Trigonal Re3O4 from first principles

The starting structure is that of Mn3O4 (C2/m), with Mn replaced by Re.

How was it computed?
We optimised the atoms and lattice with plane-wave PBEsol in Quantum ESPRESSO, keeping the symmetry. For comparison we relaxed it with the machine-learned potential MACE-MPA-0 and PBE (VASP).

Computing times, on virtual CPUs of a shared server
Method | k-points | One run
PBEsol (Quantum ESPRESSO) | 8×8×8 | 3.2 min on 8 CPUs
PBE (VASP) | 8×8×8 | not given
r2SCAN (VASP) | 8×8×8 | not given
MACE-MPA-0 | n/a | under 1 s on 1 CPU
One run is the wall time to compute the 14-atom cell from scratch, at fixed geometry with those k-points, plus any analysis of its bands, orbitals and charges, which differs between methods.

A machine-learned potential finds that this structure, once disturbed, distorts and gains at least 41 meV per atom. The density of states is a broadened average over interpolated bands, and can be 20% or more from the value at the Fermi level itself.

What does the calculation predict?
Formation energy (eV/atom): PBEsol gives −0.777, MACE-MPA-0 gives −0.779, PBE gives −0.640
Volume per atom (Å³): PBEsol gives 10.26, MACE-MPA-0 gives 10.44, PBE gives 10.65
Density of states within 0.4 eV of E_F (states/eV per atom): PBEsol gives 0.45, PBE gives 0.48

It has no band gap in PBEsol, and the states at the Fermi level are mainly Re d.

What is known of its stability?
At 0 K, MACE-MPA-0 finds it unstable, with imaginary vibration at the zone centre (down to 90i cm⁻¹).

Where are the atoms?
The crystal is trigonal (R-3m). Its primitive cell in extended XYZ format, in Å:
14
Lattice="4.464 -2.5811 -0.2424 4.464 2.5811 -0.2424 -2.6386 0 6.3764" pbc="T T T"
O 3.759 -1.363 1.275
O 4.724 0 4.547
O 0.174 0 4.745
O 1.565 0 1.345
O 2.531 -1.363 4.617
O 2.531 1.363 4.617
O 3.759 1.363 1.275
O 6.115 0 1.147
Re 4.617 0 2.57
Re 1.673 0 3.322
Re 0 0 0
Re 2.232 -1.291 -0.121
Re 2.232 1.291 -0.121
Re -1.319 0 3.188